Relaxed structures: Sn3Ge5

One point defect at a time was put into Sn3Ge5: Ge vacancy (site 4 of 5); Sn vacancy (site 1 of 3); F interstitial. The perfect cell has 32 atoms. Its lattice was held, and the atoms relaxed.

Sn3Ge5 (R3m), relaxed in PBEsol (GPAW):
{"group": "R3m", "cell": {"a": 4.249, "c": 41.742}, "sites": [["Ge", "3a", 0, 0, 0.251], ["Ge", "3a", 0, 0, 0.4398], ["Ge", "3a", 0, 0, 0.4987], ["Ge", "3a", 0, 0, 0.6877], ["Ge", "3a", 0, 0, 0.9354], ["Sn", "3a", 0, 0, 0.1875], ["Sn", "3a", 0, 0, 0.751], ["Sn", "3a", 0, 0, 0.999]]}

A neutral Ge vacancy (site 4 of 5) in Sn3Ge5 (R3m), 32-atom cell, relaxed in PBEsol (GPAW):
{"group": "R3m", "cell": {"a": 8.497, "c": 41.742}, "sites": [["Ge", "3a", 0, 0, 0.068], ["Ge", "3a", 0, 0, 0.3131], ["Ge", "3a", 0, 0, 0.5019], ["Ge", "3a", 0, 0, 0.5612], ["Ge", "9b", 0.0016, 0.5008, 0.0694], ["Ge", "9b", 0.0071, 0.5036, 0.5576], ["Ge", "9b", 0.054, 0.527, 0.4978], ["Ge", "9b", 0.167, 0.334, 0.6476], ["Ge", "9b", 0.1683, 0.3366, 0.0858], ["Sn", "3a", 0, 0, 0.0042], ["Sn", "3a", 0, 0, 0.2473], ["Sn", "3a", 0, 0, 0.7669], ["Sn", "9b", 0.0106, 0.5053, 0.8164], ["Sn", "9b", 0.1673, 0.3346, 0.3378], ["Sn", "9b", 0.1679, 0.3358, 0.5838]]}

A neutral Sn vacancy (site 1 of 3) in Sn3Ge5 (R3m), 32-atom cell, relaxed in PBEsol (GPAW):
{"group": "R3m", "cell": {"a": 8.497, "c": 41.742}, "sites": [["Ge", "3a", 0, 0, 0.0587], ["Ge", "3a", 0, 0, 0.3141], ["Ge", "3a", 0, 0, 0.5027], ["Ge", "3a", 0, 0, 0.5627], ["Ge", "3a", 0, 0, 0.7473], ["Ge", "9b", 0.001, 0.5005, 0.0621], ["Ge", "9b", 0.0011, 0.5005, 0.5016], ["Ge", "9b", 0.0016, 0.5008, 0.7464], ["Ge", "9b", 0.0029, 0.5014, 0.5606], ["Ge", "9b", 0.2019, 0.4039, 0.651], ["Sn", "3a", 0, 0, 0.2503], ["Sn", "3a", 0, 0, 0.8111], ["Sn", "9b", 0.0008, 0.5004, 0.8112], ["Sn", "9b", 0.1688, 0.3376, 0.5868], ["Sn", "9b", 0.1742, 0.3484, 0.331]]}

A neutral F interstitial in Sn3Ge5 (R3m), 32-atom cell, relaxed in PBEsol (GPAW):
{"group": "R3m", "cell": {"a": 8.497, "c": 41.742}, "sites": [["F", "3a", 0, 0, 0.9346], ["Ge", "3a", 0, 0, 0.0015], ["Ge", "3a", 0, 0, 0.0602], ["Ge", "3a", 0, 0, 0.2477], ["Ge", "3a", 0, 0, 0.566], ["Ge", "3a", 0, 0, 0.8126], ["Ge", "9b", 0.0001, 0.5001, 0.565], ["Ge", "9b", 0.0006, 0.5003, 0.06], ["Ge", "9b", 0.1671, 0.3343, 0.3347], ["Ge", "9b", 0.1678, 0.3356, 0.1458], ["Ge", "9b", 0.1685, 0.3369, 0.582], ["Sn", "3a", 0, 0, 0.3118], ["Sn", "3a", 0, 0, 0.5026], ["Sn", "3a", 0, 0, 0.7495], ["Sn", "9b", 0.0002, 0.5001, 0.7496], ["Sn", "9b", 0.1674, 0.3348, 0.6454], ["Sn", "9b", 0.1674, 0.3349, 0.8347]]}
